Relaxed structures: La2PdCoSi4

Hydrostatic pressure was applied to La2PdCoSi4. The atoms and the lattice relaxed at each pressure.

La2PdCoSi4 (Amm2), at 4 GPa, relaxed in PBEsol (VASP):
{"group": "Amm2", "cell": {"a": 6.444, "b": 3.898, "c": 11.289}, "sites": [["Co", "2b", 0.5, 0, 0.7062], ["La", "2a", 0, 0, 0.5641], ["La", "2b", 0.5, 0, 0.4427], ["Pd", "2a", 0, 0, 0.2947], ["Si", "4c", 0.2147, 0, 0.8284], ["Si", "4c", 0.313, 0, 0.1678]]}

La2PdCoSi4 (Amm2), at 8 GPa, relaxed in PBEsol (VASP):
{"group": "Amm2", "cell": {"a": 6.379, "b": 3.875, "c": 11.133}, "sites": [["Co", "2b", 0.5, 0, 0.7058], ["La", "2a", 0, 0, 0.5632], ["La", "2b", 0.5, 0, 0.4435], ["Pd", "2a", 0, 0, 0.2944], ["Si", "4c", 0.2146, 0, 0.8297], ["Si", "4c", 0.3127, 0, 0.1668]]}

La2PdCoSi4 (Amm2), at 16 GPa, relaxed in PBEsol (VASP):
{"group": "Amm2", "cell": {"a": 6.264, "b": 3.837, "c": 10.874}, "sites": [["Co", "2b", 0.5, 0, 0.7052], ["La", "2a", 0, 0, 0.5619], ["La", "2b", 0.5, 0, 0.4444], ["Pd", "2a", 0, 0, 0.294], ["Si", "4c", 0.2144, 0, 0.8321], ["Si", "4c", 0.3121, 0, 0.1651]]}
